Relaxed structures: HfSiC2

The amount of Al in HfSiC2 was varied, by putting it in place of one Si atom (site 1 of 2) in cells of 48 and 16 atoms. In each cell the atoms and the lattice relaxed.

HfSiC2 (P63mc), relaxed in PBEsol (GPAW):
{"group": "P6_3mc", "cell": {"a": 3.29, "c": 22.208}, "sites": [["C", "2a", 0, 0, 0.4069], ["C", "2b", "1/3", "2/3", 0.1566], ["C", "2b", "1/3", "2/3", 0.5458], ["C", "2b", "1/3", "2/3", 0.7682], ["Hf", "2a", 0, 0, 0.0046], ["Hf", "2b", "1/3", "2/3", 0.8682], ["Si", "2b", "1/3", "2/3", 0.2431], ["Si", "2b", "1/3", "2/3", 0.6305]]}

Al substituting for Si (site 1 of 2) in HfSiC2 (P63mc), 8.33% Al, spin-polarized, relaxed in r2SCAN (VASP):
{"group": "P31m", "cell": {"a": 5.736, "c": 22.169}, "sites": [["Al", "1a", 0, 0, 0.1327], ["C", "1a", 0, 0, 0.0419], ["C", "1a", 0, 0, 0.267], ["C", "1a", 0, 0, 0.6563], ["C", "2b", "1/3", "2/3", 0.0455], ["C", "2b", "1/3", "2/3", 0.27], ["C", "2b", "1/3", "2/3", 0.6563], ["C", "3c", 0, 0.3315, 0.407], ["C", "3c", 0, 0.334, 0.9063], ["C", "3c", 0, 0.6438, 0.1577], ["C", "3c", 0, 0.6666, 0.5452], ["C", "3c", 0, 0.6666, 0.7682], ["Hf", "1a", 0, 0, 0.3679], ["Hf", "2b", "1/3", "2/3", 0.3694], ["Hf", "3c", 0, 0.3331, 0.5052], ["Hf", "3c", 0, 0.3339, 0.0049], ["Hf", "3c", 0, 0.6672, 0.8686], ["Si", "1a", 0, 0, 0.7427], ["Si", "2b", "1/3", "2/3", 0.1305], ["Si", "2b", "1/3", "2/3", 0.7427], ["Si", "3c", 0, 0.663, 0.2425], ["Si", "3c", 0, 0.6666, 0.6299]]}

Al substituting for Si (site 1 of 2) in HfSiC2 (P63mc), 8.33% Al, spin-polarized, relaxed in PBEsol (GPAW):
{"group": "P31m", "cell": {"a": 5.72, "c": 22.189}, "sites": [["Al", "1a", 0, 0, 0.1332], ["C", "1a", 0, 0, 0.042], ["C", "1a", 0, 0, 0.2667], ["C", "1a", 0, 0, 0.6564], ["C", "2b", "1/3", "2/3", 0.0458], ["C", "2b", "1/3", "2/3", 0.2699], ["C", "2b", "1/3", "2/3", 0.6564], ["C", "3c", 0, 0.3311, 0.407], ["C", "3c", 0, 0.3339, 0.9062], ["C", "3c", 0, 0.6441, 0.1578], ["C", "3c", 0, 0.6666, 0.768], ["C", "3c", 0, 0.6666, 0.5455], ["Hf", "1a", 0, 0, 0.3673], ["Hf", "2b", "1/3", "2/3", 0.3691], ["Hf", "3c", 0, 0.3332, 0.5047], ["Hf", "3c", 0, 0.3344, 0.0043], ["Hf", "3c", 0, 0.6671, 0.8681], ["Si", "1a", 0, 0, 0.743], ["Si", "2b", "1/3", "2/3", 0.1311], ["Si", "2b", "1/3", "2/3", 0.743], ["Si", "3c", 0, 0.663, 0.2429], ["Si", "3c", 0, 0.6666, 0.6304]]}

Al substituting for Si (site 1 of 2) in HfSiC2 (P63mc), 25% Al, relaxed in r2SCAN (VASP):
16
Lattice="3.323 0 0 -1.6615 -2.8778 0 0 0 -22.3748" pbc="T T T"
C 0 0 -20.211
Hf 0 -1.919 -19.381
C 0 -1.919 -17.157
Si 1.662 -0.959 -16.593
C 1.662 -0.959 -14.678
Si 0 -1.919 -14.092
C 0 -1.919 -12.214
Hf 0 0 -11.335
C 0 0 -9.158
Hf 1.662 -0.959 -8.323
C 1.662 -0.959 -6.105
Si 0 -1.919 -5.5
C 0 -1.919 -3.639
Al 1.662 -0.959 -2.872
C 1.662 -0.959 -0.887
Hf 0 0 -0.027

Al substituting for Si (site 1 of 2) in HfSiC2 (P63mc), 25% Al, relaxed in PBEsol (GPAW):
16
Lattice="3.3133 0 0 -1.6566 -2.8694 0 0 0 -22.3969" pbc="T T T"
C 0 0 -20.228
Hf 0 -1.913 -19.389
C 0 -1.913 -17.168
Si 1.657 -0.956 -16.616
C 1.657 -0.956 -14.695
Si 0 -1.913 -14.118
C 0 -1.913 -12.235
Hf 0 0 -11.336
C 0 0 -9.168
Hf 1.657 -0.956 -8.324
C 1.657 -0.956 -6.109
Si 0 -1.913 -5.517
C 0 -1.913 -3.647
Al 1.657 -0.956 -2.881
C 1.657 -0.956 -0.891
Hf 0 0 -0.011
